Relaxed structures: Ca2CrP3

Biaxial strain was applied to Ca2CrP3 in the (001) plane. Positive strain is tensile. The atoms and the rest of the lattice relaxed, so that the only stress is the imposed one.

Ca2CrP3 (P-1), unstable to distortion according to a learned potential, relaxed in r2SCAN:
{"group": "P-1", "cell": {"a": 6.062, "b": 6.206, "c": 7.488, "alpha": 95.41, "beta": 110.14, "gamma": 107.69}, "sites": [["Ca", "2i", 0.2831, 0.8225, 0.1411], ["Ca", "2i", 0.2911, 0.5084, 0.6736], ["Cr", "2i", 0.0396, 0.9636, 0.6878], ["P", "2i", 0.1594, 0.3439, 0.2249], ["P", "2i", 0.2293, 0.8948, 0.5014], ["P", "2i", 0.2864, 0.2191, 0.9615]]}

Ca2CrP3 (P-1), unstable to distortion according to a learned potential, relaxed in r2SCAN+rVV10:
{"group": "P-1", "cell": {"a": 5.998, "b": 6.152, "c": 7.476, "alpha": 95.95, "beta": 109.83, "gamma": 107.19}, "sites": [["Ca", "2i", 0.2829, 0.8215, 0.1384], ["Ca", "2i", 0.2897, 0.5074, 0.6728], ["Cr", "2i", 0.0409, 0.964, 0.6876], ["P", "2i", 0.1585, 0.3457, 0.2268], ["P", "2i", 0.2344, 0.897, 0.5007], ["P", "2i", 0.2856, 0.2216, 0.9623]]}

Ca2CrP3 (P-1), -1% biaxial strain in the (001) plane, relaxed in r2SCAN:
{"group": "P-1", "cell": {"a": 6.002, "b": 6.146, "c": 7.512, "alpha": 95.7, "beta": 109.6, "gamma": 107.72}, "sites": [["Ca", "2i", 0.282, 0.822, 0.1387], ["Ca", "2i", 0.2901, 0.5086, 0.6727], ["Cr", "2i", 0.0408, 0.9644, 0.6876], ["P", "2i", 0.1588, 0.3456, 0.2252], ["P", "2i", 0.2332, 0.8972, 0.5005], ["P", "2i", 0.286, 0.2216, 0.9608]]}

Ca2CrP3 (P-1), -1% biaxial strain in the (001) plane, relaxed in PBEsol:
{"group": "P-1", "cell": {"a": 5.757, "b": 5.908, "c": 7.49, "alpha": 98.37, "beta": 108.01, "gamma": 105.21}, "sites": [["Ca", "2i", 0.2811, 0.8184, 0.1245], ["Ca", "2i", 0.2869, 0.5033, 0.666], ["Cr", "2i", 0.0506, 0.9687, 0.6868], ["P", "2i", 0.1538, 0.3463, 0.2318], ["P", "2i", 0.2588, 0.9106, 0.494], ["P", "2i", 0.2789, 0.2387, 0.9642]]}

Ca2CrP3 (P-1), -1% biaxial strain in the (001) plane, relaxed in r2SCAN+rVV10:
{"group": "P-1", "cell": {"a": 5.941, "b": 6.089, "c": 7.503, "alpha": 96.28, "beta": 109.31, "gamma": 107.19}, "sites": [["Ca", "2i", 0.2821, 0.821, 0.1359], ["Ca", "2i", 0.2889, 0.5076, 0.6718], ["Cr", "2i", 0.0423, 0.965, 0.6873], ["P", "2i", 0.1578, 0.347, 0.2272], ["P", "2i", 0.2382, 0.8993, 0.4995], ["P", "2i", 0.2852, 0.2244, 0.9617]]}

Ca2CrP3 (P-1), -1% biaxial strain in the (001) plane, relaxed in HSE06:
{"group": "P-1", "cell": {"a": 5.983, "b": 6.14, "c": 7.466, "alpha": 95.94, "beta": 108.95, "gamma": 107.94}, "sites": [["Ca", "2i", 0.2826, 0.8194, 0.137], ["Ca", "2i", 0.2924, 0.5111, 0.674], ["Cr", "2i", 0.0391, 0.9657, 0.685], ["P", "2i", 0.1547, 0.3453, 0.224], ["P", "2i", 0.2335, 0.8986, 0.5002], ["P", "2i", 0.2835, 0.2199, 0.9603]]}

Ca2CrP3 (P-1), -2% biaxial strain in the (001) plane, relaxed in r2SCAN:
{"group": "P-1", "cell": {"a": 5.942, "b": 6.083, "c": 7.54, "alpha": 96.05, "beta": 109.06, "gamma": 107.71}, "sites": [["Ca", "2i", 0.2812, 0.8214, 0.1362], ["Ca", "2i", 0.2891, 0.5091, 0.6721], ["Cr", "2i", 0.0421, 0.9655, 0.6873], ["P", "2i", 0.1581, 0.347, 0.2257], ["P", "2i", 0.237, 0.8997, 0.4992], ["P", "2i", 0.286, 0.2242, 0.9603]]}

Ca2CrP3 (P-1), -2% biaxial strain in the (001) plane, relaxed in PBEsol:
{"group": "P-1", "cell": {"a": 5.698, "b": 5.848, "c": 7.514, "alpha": 98.67, "beta": 107.5, "gamma": 105.21}, "sites": [["Ca", "2i", 0.2807, 0.818, 0.1223], ["Ca", "2i", 0.2867, 0.5032, 0.6645], ["Cr", "2i", 0.0521, 0.9697, 0.6867], ["P", "2i", 0.1527, 0.348, 0.2319], ["P", "2i", 0.264, 0.9147, 0.4931], ["P", "2i", 0.2784, 0.2421, 0.9639]]}

Ca2CrP3 (P-1), -2% biaxial strain in the (001) plane, relaxed in r2SCAN+rVV10:
{"group": "P-1", "cell": {"a": 5.881, "b": 6.027, "c": 7.529, "alpha": 96.63, "beta": 108.77, "gamma": 107.18}, "sites": [["Ca", "2i", 0.2811, 0.8204, 0.1334], ["Ca", "2i", 0.2882, 0.5078, 0.6707], ["Cr", "2i", 0.0438, 0.9663, 0.6871], ["P", "2i", 0.1569, 0.3484, 0.2277], ["P", "2i", 0.2424, 0.9019, 0.4983], ["P", "2i", 0.2851, 0.2274, 0.9614]]}

Ca2CrP3 (P-1), -2% biaxial strain in the (001) plane, relaxed in HSE06:
{"group": "P-1", "cell": {"a": 5.923, "b": 6.077, "c": 7.495, "alpha": 96.25, "beta": 108.44, "gamma": 107.94}, "sites": [["Ca", "2i", 0.2818, 0.8192, 0.1349], ["Ca", "2i", 0.2915, 0.5116, 0.6734], ["Cr", "2i", 0.0403, 0.9665, 0.6848], ["P", "2i", 0.1542, 0.3466, 0.2243], ["P", "2i", 0.2371, 0.9006, 0.499], ["P", "2i", 0.2835, 0.2223, 0.9596]]}

Ca2CrP3 (P-1), -3% biaxial strain in the (001) plane, relaxed in r2SCAN:
{"group": "P-1", "cell": {"a": 5.881, "b": 6.02, "c": 7.568, "alpha": 96.4, "beta": 108.52, "gamma": 107.71}, "sites": [["Ca", "2i", 0.2803, 0.821, 0.1337], ["Ca", "2i", 0.2883, 0.5094, 0.6709], ["Cr", "2i", 0.0437, 0.9667, 0.6871], ["P", "2i", 0.1572, 0.3484, 0.2262], ["P", "2i", 0.2412, 0.9024, 0.498], ["P", "2i", 0.2861, 0.2272, 0.9599]]}

Ca2CrP3 (P-1), -3% biaxial strain in the (001) plane, relaxed in PBEsol:
{"group": "P-1", "cell": {"a": 5.64, "b": 5.788, "c": 7.542, "alpha": 98.97, "beta": 107.03, "gamma": 105.21}, "sites": [["Ca", "2i", 0.2804, 0.8183, 0.1205], ["Ca", "2i", 0.2865, 0.503, 0.663], ["Cr", "2i", 0.0535, 0.9705, 0.6868], ["P", "2i", 0.1518, 0.3497, 0.2317], ["P", "2i", 0.2687, 0.9186, 0.4925], ["P", "2i", 0.2781, 0.2457, 0.9635]]}

Ca2CrP3 (P-1), -3% biaxial strain in the (001) plane, relaxed in r2SCAN+rVV10:
{"group": "P-1", "cell": {"a": 5.821, "b": 5.965, "c": 7.554, "alpha": 96.99, "beta": 108.22, "gamma": 107.18}, "sites": [["Ca", "2i", 0.2804, 0.8199, 0.1308], ["Ca", "2i", 0.2874, 0.5078, 0.6693], ["Cr", "2i", 0.0454, 0.9676, 0.6869], ["P", "2i", 0.1561, 0.3494, 0.228], ["P", "2i", 0.247, 0.905, 0.4972], ["P", "2i", 0.2847, 0.2308, 0.9611]]}

Ca2CrP3 (P-1), -3% biaxial strain in the (001) plane, relaxed in HSE06:
{"group": "P-1", "cell": {"a": 5.862, "b": 6.014, "c": 7.525, "alpha": 96.58, "beta": 107.95, "gamma": 107.94}, "sites": [["Ca", "2i", 0.2807, 0.819, 0.1327], ["Ca", "2i", 0.2907, 0.5119, 0.6725], ["Cr", "2i", 0.0418, 0.9675, 0.6846], ["P", "2i", 0.1533, 0.348, 0.2248], ["P", "2i", 0.2408, 0.9025, 0.4977], ["P", "2i", 0.284, 0.2247, 0.959]]}

Ca2CrP3 (P-1), -3% biaxial strain in the (001) plane, other dimensions held, relaxed in r2SCAN:
{"group": "P-1", "cell": {"a": 5.882, "b": 6.023, "c": 7.446, "alpha": 95.18, "beta": 109.62, "gamma": 107.73}, "sites": [["Ca", "2i", 0.282, 0.8206, 0.1356], ["Ca", "2i", 0.2877, 0.5073, 0.67], ["Cr", "2i", 0.0455, 0.9658, 0.6886], ["P", "2i", 0.1587, 0.3497, 0.2262], ["P", "2i", 0.2427, 0.903, 0.5], ["P", "2i", 0.2872, 0.2265, 0.9629]]}

Ca2CrP3 (P-1), -3% biaxial strain in the (001) plane, other dimensions held, relaxed in PBEsol:
{"group": "P-1", "cell": {"a": 5.64, "b": 5.789, "c": 7.434, "alpha": 97.85, "beta": 108.05, "gamma": 105.21}, "sites": [["Ca", "2i", 0.2811, 0.8178, 0.1215], ["Ca", "2i", 0.2856, 0.5021, 0.6628], ["Cr", "2i", 0.0556, 0.9702, 0.6881], ["P", "2i", 0.1536, 0.3507, 0.2326], ["P", "2i", 0.27, 0.9188, 0.4941], ["P", "2i", 0.2796, 0.2449, 0.9659]]}

Ca2CrP3 (P-1), -3% biaxial strain in the (001) plane, other dimensions held, relaxed in r2SCAN+rVV10:
{"group": "P-1", "cell": {"a": 5.821, "b": 5.967, "c": 7.44, "alpha": 95.75, "beta": 109.34, "gamma": 107.19}, "sites": [["Ca", "2i", 0.2818, 0.8197, 0.1327], ["Ca", "2i", 0.2864, 0.5058, 0.6687], ["Cr", "2i", 0.0473, 0.9666, 0.6884], ["P", "2i", 0.158, 0.3507, 0.228], ["P", "2i", 0.2481, 0.9052, 0.4992], ["P", "2i", 0.2862, 0.2298, 0.9639]]}

Ca2CrP3 (P-1), -3% biaxial strain in the (001) plane, other dimensions held, relaxed in HSE06:
{"group": "P-1", "cell": {"a": 5.863, "b": 6.017, "c": 7.411, "alpha": 95.42, "beta": 109.05, "gamma": 107.95}, "sites": [["Ca", "2i", 0.2829, 0.819, 0.1347], ["Ca", "2i", 0.2899, 0.5097, 0.6714], ["Cr", "2i", 0.0436, 0.9667, 0.6861], ["P", "2i", 0.1549, 0.3495, 0.225], ["P", "2i", 0.2422, 0.9032, 0.4997], ["P", "2i", 0.2847, 0.2244, 0.9619]]}
